Relaxed structures: ZrSnS4

Sheets with different numbers of (100) layers were taken from layered ZrSnS4, stacked as in the bulk. Indices refer to the conventional cell of the ordered crystal (C2/c). On the hexagonal axes of the simpler crystal in which Zr and Sn aren't told apart, (100) is of the type {0001}. Each sheet stands free in vacuum, and its atoms and in-plane lattice relaxed.

ZrSnS4 (C2/c), relaxed in rev-vdW-DF2 (VASP):
{"group": "C2/c", "cell": {"a": 11.734, "b": 7.411, "c": 6.358, "beta": 91.28}, "sites": [["S", "8f", 0.1245, 0.1277, 0.0835], ["S", "8f", 0.1266, 0.3783, 0.5835], ["Sn", "4e", 0, 0.1203, 0.75], ["Zr", "4e", 0, 0.388, 0.25]]}

ZrSnS4 (C2/c), relaxed in r2SCAN+D3(BJ) (VASP):
{"group": "C2/c", "cell": {"a": 11.827, "b": 7.388, "c": 6.346, "beta": 90.94}, "sites": [["S", "8f", 0.1221, 0.1251, 0.0809], ["S", "8f", 0.1236, 0.3758, 0.5849], ["Sn", "4e", 0, 0.1208, 0.75], ["Zr", "4e", 0, 0.3843, 0.25]]}

ZrSnS4 (C2/c), relaxed in LDA (SIESTA):
{"group": "C2/c", "cell": {"a": 11.288, "b": 7.311, "c": 6.288, "beta": 91.41}, "sites": [["S", "8f", 0.1295, 0.1286, 0.086], ["S", "8f", 0.132, 0.3811, 0.5822], ["Sn", "4e", 0, 0.1221, 0.75], ["Zr", "4e", 0, 0.3884, 0.25]]}

A sheet of ZrSnS4 (C2/c), 1 layer, relaxed in HSE06+D3 (VASP):
12
Lattice="6.3311 0 0 0 7.3754 0 0 0 15.9709" pbc="T T F"
S 0.484 0.921 6.547
S 3.679 2.773 6.525
S 0.514 4.603 6.525
S 3.65 6.455 6.547
Sn 4.748 0.889 7.985
Zr 1.583 2.834 7.985
Zr 4.748 4.542 7.985
Sn 1.583 6.487 7.985
S 2.682 0.921 9.424
S 5.818 2.773 9.446
S 2.652 4.603 9.446
S 5.847 6.455 9.424

A sheet of ZrSnS4 (C2/c), 1 layer, relaxed in rev-vdW-DF2 (VASP):
12
Lattice="6.3539 0 0 0 7.4037 0 0 0 15.9709" pbc="T T F"
S 0.498 0.943 6.525
S 3.676 2.797 6.502
S 0.499 4.607 6.502
S 3.675 6.461 6.525
Sn 4.765 0.888 7.985
Zr 1.588 2.868 7.985
Zr 4.765 4.535 7.985
Sn 1.588 6.516 7.985
S 2.679 0.943 9.446
S 5.856 6.461 9.446
S 5.855 2.797 9.469
S 2.678 4.607 9.469

A sheet of ZrSnS4 (C2/c), 1 layer, relaxed in r2SCAN+D3(BJ) (VASP):
12
Lattice="6.3494 0 0 0 7.3929 0 0 0 15.9709" pbc="T T F"
S 0.49 0.924 6.539
S 3.691 2.778 6.522
S 0.516 4.615 6.522
S 3.664 6.469 6.539
Sn 4.762 0.891 7.985
Zr 1.587 2.838 7.985
Zr 4.762 4.555 7.985
Sn 1.587 6.501 7.985
S 2.685 0.924 9.432
S 5.833 2.778 9.449
S 2.659 4.615 9.449
S 5.86 6.469 9.432

A sheet of ZrSnS4 (C2/c), 1 layer, relaxed in LDA (SIESTA):
12
Lattice="6.2794 0 0 0 7.2953 0 0 0 15.9709" pbc="T T F"
S 0.502 0.935 6.527
S 3.623 2.771 6.5
S 0.483 4.525 6.5
S 3.642 6.36 6.527
Sn 4.71 0.884 7.985
Zr 1.57 2.83 7.985
Zr 4.71 4.465 7.985
Sn 1.57 6.412 7.985
S 2.638 0.935 9.444
S 5.778 6.36 9.444
S 5.796 2.771 9.471
S 2.657 4.525 9.471

A sheet of ZrSnS4 (C2/c), 2 layers, relaxed in HSE06+D3 (VASP):
24
Lattice="6.3284 0 0 0 7.3722 0 0 0 21.8363" pbc="T T F"
S 0.49 0.923 6.428
S 3.682 2.773 6.409
S 0.518 4.599 6.409
S 3.654 6.449 6.428
Sn 4.75 0.889 7.861
Zr 1.588 2.834 7.875
Zr 4.752 4.539 7.875
Sn 1.585 6.483 7.861
S 2.686 0.918 9.302
S 5.82 2.77 9.328
S 2.656 4.602 9.328
S 5.85 6.454 9.302
S 0.639 0.916 12.508
S 3.773 2.768 12.534
S 0.609 4.604 12.534
S 3.803 6.456 12.508
Zr 4.871 0.853 13.961
Sn 1.709 2.797 13.976
Sn 4.874 4.575 13.976
Zr 1.707 6.52 13.961
S 2.777 0.913 15.427
S 5.969 2.763 15.408
S 2.805 4.609 15.408
S 5.941 6.459 15.427

A sheet of ZrSnS4 (C2/c), 2 layers, relaxed in rev-vdW-DF2 (VASP):
24
Lattice="6.3548 0 0 0 7.4069 0 0 0 21.8363" pbc="T T F"
S 0.502 0.946 6.513
S 3.681 2.8 6.491
S 0.504 4.607 6.491
S 3.68 6.461 6.513
Sn 4.768 0.89 7.967
Zr 1.594 2.872 7.981
Zr 4.771 4.535 7.981
Sn 1.591 6.517 7.967
S 2.684 0.943 9.435
S 5.861 6.463 9.435
S 5.862 2.8 9.461
S 2.685 4.606 9.461
S 0.624 0.903 12.375
S 3.802 2.76 12.401
S 0.625 4.647 12.401
S 3.801 6.504 12.375
Zr 4.892 0.832 13.855
Sn 1.718 2.814 13.869
Sn 4.895 4.593 13.869
Zr 1.715 6.575 13.855
S 2.805 0.903 15.346
S 5.983 2.758 15.323
S 2.806 4.649 15.323
S 5.982 6.504 15.346

A sheet of ZrSnS4 (C2/c), 2 layers, relaxed in r2SCAN+D3(BJ) (VASP):
24
Lattice="6.3474 0 0 0 7.3899 0 0 0 21.8363" pbc="T T F"
S 0.498 0.927 6.499
S 3.696 2.78 6.485
S 0.523 4.61 6.485
S 3.672 6.463 6.499
Sn 4.766 0.892 7.937
Sn 1.592 6.498 7.937
Zr 1.596 2.839 7.957
Zr 4.77 4.551 7.957
S 2.692 0.921 9.39
S 5.839 2.775 9.411
S 2.666 4.615 9.411
S 5.866 6.469 9.39
S 0.639 0.92 12.425
S 3.786 2.774 12.446
S 0.612 4.616 12.446
S 3.813 6.47 12.425
Zr 4.882 0.856 13.879
Sn 1.713 2.803 13.899
Sn 4.886 4.587 13.899
Zr 1.708 6.534 13.879
S 5.98 2.768 15.337
S 2.807 4.622 15.337
S 2.782 0.915 15.351
S 5.956 6.475 15.351

A sheet of ZrSnS4 (C2/c), 2 layers, relaxed in LDA (SIESTA):
24
Lattice="6.2841 0 0 0 7.3036 0 0 0 21.8363" pbc="T T F"
S 3.628 2.767 6.61
S 0.486 4.536 6.61
S 0.502 0.926 6.651
S 3.644 6.378 6.651
Sn 4.717 0.888 8.117
Zr 1.568 2.835 8.083
Zr 4.71 4.468 8.083
Sn 1.575 6.415 8.117
S 2.635 0.949 9.571
S 5.808 2.79 9.585
S 2.666 4.513 9.585
S 5.777 6.355 9.571
S 0.606 0.861 12.252
S 3.779 2.703 12.266
S 0.637 4.601 12.266
S 3.748 6.442 12.252
Sn 1.696 2.763 13.72
Sn 4.838 4.54 13.72
Zr 4.846 0.816 13.753
Zr 1.704 6.487 13.753
S 2.786 0.884 15.226
S 5.912 2.726 15.185
S 2.77 4.578 15.185
S 5.928 6.419 15.226
